Relaxed structures: CaRh3Ge2

A uniaxial stress strained CaRh3Ge2 along [0001]. Positive strain is tensile. Indices refer to the conventional cell of the ordered crystal (P6/mmm). The atoms and the rest of the lattice relaxed, so that the only stress is the imposed one.

CaRh3Ge2 (P6/mmm), relaxed in OFR2 (VASP):
{"group": "P6/mmm", "cell": {"a": 5.603, "c": 3.719}, "sites": [["Ca", "1a", 0, 0, 0], ["Ge", "2c", "1/3", "2/3", 0], ["Rh", "3g", 0, 0.5, 0.5]]}

CaRh3Ge2 (P6/mmm), relaxed in HISS (our DFT code):
{"group": "P6/mmm", "cell": {"a": 5.663, "c": 3.636}, "sites": [["Ca", "1a", 0, 0, 0], ["Ge", "2c", "1/3", "2/3", 0], ["Rh", "3g", 0, 0.5, 0.5]]}

CaRh3Ge2 (P6/mmm), -1% uniaxial strain along [0001], relaxed in r2SCAN (our DFT code):
{"group": "P6/mmm", "cell": {"a": 5.655, "c": 3.679}, "sites": [["Ca", "1a", 0, 0, 0], ["Ge", "2c", "1/3", "2/3", 0], ["Rh", "3g", 0, 0.5, 0.5]]}

CaRh3Ge2 (P6/mmm), -1% uniaxial strain along [0001], relaxed in PBEsol (our DFT code):
{"group": "P6/mmm", "cell": {"a": 5.609, "c": 3.683}, "sites": [["Ca", "1a", 0, 0, 0], ["Ge", "2c", "1/3", "2/3", 0], ["Rh", "3g", 0, 0.5, 0.5]]}

CaRh3Ge2 (P6/mmm), -1% uniaxial strain along [0001], relaxed in OFR2 (VASP):
{"group": "P6/mmm", "cell": {"a": 5.624, "c": 3.682}, "sites": [["Ca", "1a", 0, 0, 0], ["Ge", "2c", "1/3", "2/3", 0], ["Rh", "3g", 0, 0.5, 0.5]]}

CaRh3Ge2 (P6/mmm), -1% uniaxial strain along [0001], relaxed in HISS (our DFT code):
{"group": "P6/mmm", "cell": {"a": 5.687, "c": 3.599}, "sites": [["Ca", "1a", 0, 0, 0], ["Ge", "2c", "1/3", "2/3", 0], ["Rh", "3g", 0, 0.5, 0.5]]}

CaRh3Ge2 (P6/mmm), -1% uniaxial strain along [0001], relaxed in HSE06 (our DFT code):
{"group": "P6/mmm", "cell": {"a": 5.688, "c": 3.63}, "sites": [["Ca", "1a", 0, 0, 0], ["Ge", "2c", "1/3", "2/3", 0], ["Rh", "3g", 0, 0.5, 0.5]]}

CaRh3Ge2 (P6/mmm), -2% uniaxial strain along [0001], relaxed in r2SCAN (our DFT code):
{"group": "P6/mmm", "cell": {"a": 5.677, "c": 3.642}, "sites": [["Ca", "1a", 0, 0, 0], ["Ge", "2c", "1/3", "2/3", 0], ["Rh", "3g", 0, 0.5, 0.5]]}

CaRh3Ge2 (P6/mmm), -2% uniaxial strain along [0001], relaxed in PBEsol (our DFT code):
{"group": "P6/mmm", "cell": {"a": 5.632, "c": 3.646}, "sites": [["Ca", "1a", 0, 0, 0], ["Ge", "2c", "1/3", "2/3", 0], ["Rh", "3g", 0, 0.5, 0.5]]}

CaRh3Ge2 (P6/mmm), -2% uniaxial strain along [0001], relaxed in OFR2 (VASP):
{"group": "P6/mmm", "cell": {"a": 5.645, "c": 3.645}, "sites": [["Ca", "1a", 0, 0, 0], ["Ge", "2c", "1/3", "2/3", 0], ["Rh", "3g", 0, 0.5, 0.5]]}

CaRh3Ge2 (P6/mmm), -2% uniaxial strain along [0001], relaxed in HISS (our DFT code):
{"group": "P6/mmm", "cell": {"a": 5.712, "c": 3.563}, "sites": [["Ca", "1a", 0, 0, 0], ["Ge", "2c", "1/3", "2/3", 0], ["Rh", "3g", 0, 0.5, 0.5]]}

CaRh3Ge2 (P6/mmm), -2% uniaxial strain along [0001], relaxed in HSE06 (our DFT code):
{"group": "P6/mmm", "cell": {"a": 5.714, "c": 3.593}, "sites": [["Ca", "1a", 0, 0, 0], ["Ge", "2c", "1/3", "2/3", 0], ["Rh", "3g", 0, 0.5, 0.5]]}

CaRh3Ge2 (P6/mmm), -3% uniaxial strain along [0001], relaxed in r2SCAN (our DFT code):
{"group": "P6/mmm", "cell": {"a": 5.701, "c": 3.605}, "sites": [["Ca", "1a", 0, 0, 0], ["Ge", "2c", "1/3", "2/3", 0], ["Rh", "3g", 0, 0.5, 0.5]]}

CaRh3Ge2 (P6/mmm), -3% uniaxial strain along [0001], relaxed in PBEsol (our DFT code):
{"group": "P6/mmm", "cell": {"a": 5.655, "c": 3.609}, "sites": [["Ca", "1a", 0, 0, 0], ["Ge", "2c", "1/3", "2/3", 0], ["Rh", "3g", 0, 0.5, 0.5]]}

CaRh3Ge2 (P6/mmm), -3% uniaxial strain along [0001], relaxed in OFR2 (VASP):
{"group": "P6/mmm", "cell": {"a": 5.667, "c": 3.607}, "sites": [["Ca", "1a", 0, 0, 0], ["Ge", "2c", "1/3", "2/3", 0], ["Rh", "3g", 0, 0.5, 0.5]]}

CaRh3Ge2 (P6/mmm), -3% uniaxial strain along [0001], relaxed in HISS (our DFT code):
{"group": "P6/mmm", "cell": {"a": 5.738, "c": 3.527}, "sites": [["Ca", "1a", 0, 0, 0], ["Ge", "2c", "1/3", "2/3", 0], ["Rh", "3g", 0, 0.5, 0.5]]}

CaRh3Ge2 (P6/mmm), -3% uniaxial strain along [0001], relaxed in HSE06 (our DFT code):
{"group": "P6/mmm", "cell": {"a": 5.742, "c": 3.557}, "sites": [["Ca", "1a", 0, 0, 0], ["Ge", "2c", "1/3", "2/3", 0], ["Rh", "3g", 0, 0.5, 0.5]]}

CaRh3Ge2 (P6/mmm), -3% uniaxial strain along [0001], other dimensions held, relaxed in r2SCAN (our DFT code):
{"group": "P6/mmm", "cell": {"a": 5.634, "c": 3.605}, "sites": [["Ca", "1a", 0, 0, 0], ["Ge", "2c", "1/3", "2/3", 0], ["Rh", "3g", 0, 0.5, 0.5]]}

CaRh3Ge2 (P6/mmm), -3% uniaxial strain along [0001], other dimensions held, relaxed in PBEsol (our DFT code):
{"group": "P6/mmm", "cell": {"a": 5.587, "c": 3.609}, "sites": [["Ca", "1a", 0, 0, 0], ["Ge", "2c", "1/3", "2/3", 0], ["Rh", "3g", 0, 0.5, 0.5]]}

CaRh3Ge2 (P6/mmm), -3% uniaxial strain along [0001], other dimensions held, relaxed in OFR2 (VASP):
{"group": "P6/mmm", "cell": {"a": 5.604, "c": 3.607}, "sites": [["Ca", "1a", 0, 0, 0], ["Ge", "2c", "1/3", "2/3", 0], ["Rh", "3g", 0, 0.5, 0.5]]}

CaRh3Ge2 (P6/mmm), -3% uniaxial strain along [0001], other dimensions held, relaxed in HISS (our DFT code):
{"group": "P6/mmm", "cell": {"a": 5.663, "c": 3.527}, "sites": [["Ca", "1a", 0, 0, 0], ["Ge", "2c", "1/3", "2/3", 0], ["Rh", "3g", 0, 0.5, 0.5]]}

CaRh3Ge2 (P6/mmm), -3% uniaxial strain along [0001], other dimensions held, relaxed in HSE06 (our DFT code):
{"group": "P6/mmm", "cell": {"a": 5.664, "c": 3.557}, "sites": [["Ca", "1a", 0, 0, 0], ["Ge", "2c", "1/3", "2/3", 0], ["Rh", "3g", 0, 0.5, 0.5]]}
